Relaxed structures: MgPbSe2

Films of MgPbSe2 with (11-20) faces were cut to different thicknesses. Each has the bulk's composition, and bare surfaces. Indices refer to the conventional cell of the ordered crystal (R3m). The in-plane lattice was held at the bulk's, and all atoms relaxed.

MgPbSe2 (R3m), relaxed in HSE06:
{"group": "R3m", "cell": {"a": 4.033, "c": 21.197}, "sites": [["Mg", "3a", 0, 0, 0.1691], ["Pb", "3a", 0, 0, 0.0002], ["Se", "3a", 0, 0, 0.5698], ["Se", "3a", 0, 0, 0.7609]]}

MgPbSe2 (R3m), relaxed in PBEsol:
{"group": "R3m", "cell": {"a": 4.001, "c": 21.07}, "sites": [["Mg", "3a", 0, 0, 0.8315], ["Pb", "3a", 0, 0, 0.0003], ["Se", "3a", 0, 0, 0.2387], ["Se", "3a", 0, 0, 0.4296]]}

MgPbSe2 (R3m), relaxed in r2SCAN+rVV10:
{"group": "R3m", "cell": {"a": 4.007, "c": 21.215}, "sites": [["Mg", "3a", 0, 0, 0.1687], ["Pb", "3a", 0, 0, 0.9999], ["Se", "3a", 0, 0, 0.57], ["Se", "3a", 0, 0, 0.7614]]}

The (11-20) surface of MgPbSe2 (R3m), 6.0 Å film, relaxed in HSE06:
12
Lattice="7.4396 -0.0041 0 -2.1824 6.6354 0 0 0 17.0014" pbc="T T F"
Pb -1.145 3.711 6.131
Se 3.727 4.542 6.342
Se 0.12 6.222 6.495
Mg 2.969 2.164 6.958
Se 4.893 1.431 8.501
Se 0.94 2.891 8.501
Mg 1.894 5.524 8.501
Pb -1.953 6.625 8.501
Mg 2.969 2.164 10.044
Se 0.12 6.222 10.507
Se 3.727 4.542 10.659
Pb -1.145 3.711 10.87

The (11-20) surface of MgPbSe2 (R3m), 6.0 Å film, relaxed in PBEsol:
12
Lattice="7.3933 -0.0001 0 -2.1653 6.5833 0 0 0 17.0014" pbc="T T F"
Pb -1.156 3.617 6.263
Se 3.678 4.57 6.399
Se 0.161 6.157 6.519
Mg 2.928 2.158 6.954
Se 4.902 1.5 8.501
Se 0.902 2.866 8.501
Mg 1.944 5.473 8.501
Pb -1.935 6.532 8.501
Mg 2.928 2.158 10.048
Se 0.161 6.157 10.483
Se 3.678 4.57 10.603
Pb -1.156 3.617 10.739

The (11-20) surface of MgPbSe2 (R3m), 6.0 Å film, relaxed in r2SCAN:
12
Lattice="7.4649 0.005 0 -2.1817 6.6331 0 0 0 17.0014" pbc="T T F"
Pb -1.141 3.705 6.14
Se 3.745 4.55 6.351
Se 0.125 6.227 6.491
Mg 2.983 2.165 6.952
Se 4.906 1.434 8.501
Se 0.955 2.896 8.501
Mg 1.91 5.522 8.501
Pb -1.959 6.626 8.501
Mg 2.983 2.165 10.05
Se 0.125 6.227 10.511
Se 3.745 4.55 10.65
Pb -1.141 3.705 10.861

The (11-20) surface of MgPbSe2 (R3m), 6.0 Å film, relaxed in r2SCAN+rVV10:
12
Lattice="7.4405 0.0117 0 -2.1687 6.5934 0 0 0 17.0014" pbc="T T F"
Pb -1.137 3.652 6.183
Se 3.732 4.551 6.372
Se 0.14 6.186 6.499
Mg 2.964 2.159 6.949
Se 4.902 1.461 8.501
Se 0.943 2.885 8.501
Mg 1.93 5.492 8.501
Pb -1.947 6.572 8.501
Mg 2.964 2.159 10.053
Se 0.14 6.186 10.503
Se 3.732 4.551 10.629
Pb -1.137 3.652 10.819

The (11-20) surface of MgPbSe2 (R3m), 8.0 Å film, relaxed in HSE06:
16
Lattice="7.4396 -0.0041 0 -2.1824 6.6354 0 0 0 19.0021" pbc="T T F"
Pb -0.802 3.958 5.691
Se 3.922 4.481 6.27
Se 0.154 6.454 6.384
Mg 3.054 2.276 7.323
Mg 1.976 5.345 7.981
Se 0.601 3.028 8.058
Pb 5.267 6.5 8.334
Se 4.678 1.12 8.893
Se 3.587 4.437 10.109
Pb 6.358 3.182 10.668
Se -0.49 6.346 10.944
Mg 3.067 2.027 11.021
Mg 1.963 5.594 11.679
Se 1.245 3.136 12.618
Se 5.014 1.163 12.732
Pb 0.289 0.641 13.311

The (11-20) surface of MgPbSe2 (R3m), 8.0 Å film, relaxed in PBEsol:
16
Lattice="7.3933 -0.0001 0 -2.1653 6.5833 0 0 0 19.0021" pbc="T T F"
Pb -0.806 3.901 5.758
Se 3.881 4.473 6.271
Se 0.167 6.404 6.4
Mg 3.042 2.27 7.343
Mg 1.959 5.305 8.016
Se 0.595 2.985 8.118
Pb 5.239 6.453 8.328
Se 4.673 1.124 8.912
Se 3.59 4.416 10.09
Pb 6.322 3.162 10.674
Se -0.488 6.277 10.885
Mg 3.042 2.014 10.986
Mg 1.96 5.562 11.659
Se 1.249 3.112 12.602
Se 4.964 1.182 12.731
Pb 0.277 0.61 13.244

The (11-20) surface of MgPbSe2 (R3m), 8.0 Å film, relaxed in r2SCAN:
16
Lattice="7.4649 0.005 0 -2.1817 6.6331 0 0 0 19.0021" pbc="T T F"
Pb -0.814 3.936 5.717
Se 3.932 4.488 6.277
Se 0.158 6.441 6.386
Mg 3.057 2.259 7.275
Mg 2.003 5.355 7.996
Se 0.631 3.032 8.081
Pb 5.291 6.523 8.348
Se 4.699 1.154 8.861
Se 3.608 4.47 10.141
Pb 6.381 3.207 10.655
Se -0.46 6.348 10.921
Mg 3.093 2.038 11.006
Mg 1.966 5.575 11.727
Se 1.248 3.125 12.616
Se 5.022 1.171 12.725
Pb 0.277 0.619 13.285

The (11-20) surface of MgPbSe2 (R3m), 8.0 Å film, relaxed in r2SCAN+rVV10:
16
Lattice="7.4405 0.0117 0 -2.1687 6.5934 0 0 0 19.0021" pbc="T T F"
Pb -0.812 3.883 5.752
Se 3.916 4.479 6.284
Se 0.164 6.396 6.388
Mg 3.045 2.246 7.262
Mg 1.999 5.333 8.02
Se 0.639 3.012 8.114
Pb 5.279 6.493 8.345
Se 4.693 1.173 8.854
Se 3.609 4.47 10.148
Pb 6.364 3.196 10.657
Se -0.445 6.308 10.888
Mg 3.083 2.037 10.982
Mg 1.961 5.543 11.74
Se 1.249 3.099 12.614
Se 5 1.182 12.719
Pb 0.272 0.587 13.251

The (11-20) surface of MgPbSe2 (R3m), 10.0 Å film, relaxed in HSE06:
20
Lattice="7.4396 -0.0041 0 -2.1824 6.6354 0 0 0 21.0028" pbc="T T F"
Pb -0.539 3.919 5.551
Se 4.257 4.483 6.106
Se 0.29 6.436 6.421
Mg 3.117 2.383 6.998
Se 0.784 2.987 7.992
Pb -2.135 6.53 8.021
Se 4.735 1.326 8.636
Mg 1.548 5.489 8.644
Mg 2.913 1.93 10.501
Pb 5.984 3.156 10.501
Se 3.303 4.514 10.501
Se -0.349 6.204 10.501
Se 4.735 1.326 12.367
Mg 1.548 5.489 12.359
Se 0.784 2.987 13.011
Pb -2.135 6.53 12.982
Mg 3.117 2.383 14.004
Se 0.29 6.436 14.581
Se 4.257 4.483 14.897
Pb -0.539 3.919 15.451

The (11-20) surface of MgPbSe2 (R3m), 10.0 Å film, relaxed in PBEsol:
20
Lattice="7.3933 -0.0001 0 -2.1653 6.5833 0 0 0 21.0028" pbc="T T F"
Pb -0.93 3.694 6.125
Se 3.856 4.604 6.431
Se 0.217 6.224 6.485
Mg 2.996 2.243 7.038
Se 0.908 2.884 8.397
Pb -2.048 6.523 8.357
Mg 1.879 5.439 8.457
Se 4.803 1.424 8.586
Mg 2.859 2.109 10.501
Pb 6.07 3.268 10.501
Se 3.517 4.717 10.501
Se -0.021 6.132 10.501
Se 4.803 1.424 12.417
Mg 1.879 5.439 12.545
Se 0.908 2.884 12.606
Pb -2.048 6.523 12.645
Mg 2.996 2.243 13.964
Se 0.217 6.224 14.518
Se 3.856 4.604 14.572
Pb -0.93 3.694 14.878

The (11-20) surface of MgPbSe2 (R3m), 10.0 Å film, relaxed in r2SCAN:
20
Lattice="7.4649 0.005 0 -2.1817 6.6331 0 0 0 21.0028" pbc="T T F"
Pb -0.559 3.882 5.627
Se 4.253 4.485 6.147
Se 0.274 6.421 6.428
Mg 3.123 2.356 6.995
Se 0.833 2.981 8.076
Pb 5.306 6.525 8.076
Se 4.757 1.344 8.635
Mg 1.576 5.508 8.642
Mg 2.906 1.988 10.501
Pb 6.027 3.183 10.501
Se 3.366 4.577 10.501
Se -0.304 6.218 10.501
Se 4.757 1.344 12.367
Mg 1.576 5.508 12.361
Se 0.833 2.981 12.926
Pb 5.306 6.525 12.927
Mg 3.123 2.356 14.008
Se 0.274 6.421 14.575
Se 4.253 4.485 14.856
Pb -0.559 3.882 15.375

The (11-20) surface of MgPbSe2 (R3m), 10.0 Å film, relaxed in r2SCAN+rVV10:
20
Lattice="7.4405 0.0117 0 -2.1687 6.5934 0 0 0 21.0028" pbc="T T F"
Pb -0.635 3.791 5.805
Se 4.163 4.493 6.23
Se 0.258 6.337 6.462
Mg 3.096 2.305 7.012
Pb 5.268 6.48 8.191
Se 0.904 2.935 8.253
Se 4.769 1.37 8.639
Mg 1.63 5.497 8.638
Mg 2.823 2.081 10.501
Pb 6.053 3.199 10.501
Se 3.463 4.66 10.501
Se -0.219 6.186 10.501
Se 4.769 1.37 12.363
Mg 1.63 5.497 12.365
Se 0.904 2.935 12.75
Pb 5.268 6.48 12.812
Mg 3.096 2.305 13.991
Se 0.258 6.337 14.541
Se 4.163 4.493 14.773
Pb -0.635 3.791 15.198

The (11-20) surface of MgPbSe2 (R3m), 12.0 Å film, relaxed in HSE06:
24
Lattice="7.4396 -0.0041 0 -2.1824 6.6354 0 0 0 23.0035" pbc="T T F"
Pb -0.572 3.99 5.57
Se 4.217 4.534 6.178
Se 0.263 6.51 6.398
Mg 3.131 2.408 7.12
Se 0.742 3.038 7.999
Pb 5.296 6.502 8.106
Mg 1.592 5.524 8.533
Se 4.741 1.327 8.741
Se 3.537 4.622 10.292
Pb 6.19 3.204 10.427
Se -0.121 6.097 10.514
Mg 2.98 1.986 10.774
Mg 1.889 5.304 12.23
Se 0.97 2.779 12.489
Pb 5.099 6.521 12.576
Se 4.628 1.304 12.711
Se 3.65 4.645 14.263
Mg 2.683 2.206 14.471
Pb 6.387 3.184 14.898
Se -0.349 6.355 15.004
Mg 2.04 5.726 15.883
Se 1.354 3.192 16.605
Se 5.308 1.216 16.825
Pb 0.519 0.672 17.433

The (11-20) surface of MgPbSe2 (R3m), 12.0 Å film, relaxed in PBEsol:
24
Lattice="7.3933 -0.0001 0 -2.1653 6.5833 0 0 0 23.0035" pbc="T T F"
Pb -0.769 3.882 5.833
Se 3.98 4.606 6.354
Se 0.258 6.384 6.437
Mg 3.061 2.339 7.136
Se 0.76 2.961 8.175
Pb -2.083 6.498 8.263
Mg 1.765 5.452 8.459
Se 4.768 1.363 8.717
Se 3.571 4.647 10.355
Pb 6.187 3.195 10.523
Se -0.032 6.041 10.485
Mg 2.964 2.007 10.71
Mg 1.882 5.299 12.294
Se 1.051 2.749 12.518
Pb 5.104 6.487 12.48
Se 4.653 1.356 12.648
Se 3.686 4.655 14.286
Mg 2.848 2.16 14.545
Pb -1.001 3.206 14.741
Se -0.323 6.253 14.828
Mg 1.978 5.631 15.867
Se 5.062 1.314 16.649
Se 1.341 3.093 16.566
Pb 0.314 0.59 17.171

The (11-20) surface of MgPbSe2 (R3m), 12.0 Å film, relaxed in r2SCAN:
24
Lattice="7.4649 0.005 0 -2.1817 6.6331 0 0 0 23.0035" pbc="T T F"
Pb -0.581 3.968 5.599
Se 4.225 4.536 6.196
Se 0.262 6.501 6.396
Mg 3.139 2.391 7.099
Se 0.771 3.037 8.029
Pb 5.313 6.514 8.127
Mg 1.613 5.534 8.534
Se 4.763 1.341 8.728
Se 3.555 4.639 10.304
Pb 6.217 3.217 10.433
Se -0.104 6.105 10.517
Mg 2.992 2 10.764
Mg 1.901 5.316 12.24
Se 0.987 2.789 12.487
Pb 5.126 6.533 12.57
Se 4.646 1.322 12.699
Se 3.672 4.658 14.276
Mg 2.703 2.217 14.469
Pb 6.404 3.197 14.877
Se -0.319 6.354 14.974
Mg 2.048 5.707 15.905
Se 1.353 3.185 16.607
Se 5.316 1.22 16.807
Pb 0.51 0.651 17.405

The (11-20) surface of MgPbSe2 (R3m), 12.0 Å film, relaxed in r2SCAN+rVV10:
24
Lattice="7.4405 0.0117 0 -2.1687 6.5934 0 0 0 23.0035" pbc="T T F"
Pb -0.625 3.891 5.708
Se 4.164 4.54 6.257
Se 0.271 6.428 6.419
Mg 3.117 2.356 7.1
Se 0.801 2.995 8.127
Pb -2.127 6.482 8.188
Mg 1.659 5.501 8.536
Se 4.769 1.359 8.726
Se 3.561 4.657 10.34
Pb 6.192 3.208 10.48
Se -0.077 6.08 10.511
Mg 2.959 2.019 10.728
Mg 1.875 5.316 12.275
Se 1.007 2.783 12.492
Pb 5.107 6.505 12.524
Se 4.646 1.36 12.663
Se 3.684 4.656 14.278
Mg 2.744 2.205 14.467
Pb -1.043 3.186 14.815
Se -0.283 6.292 14.877
Mg 2.033 5.653 15.903
Se 1.355 3.131 16.584
Se 5.248 1.243 16.746
Pb 0.46 0.594 17.295
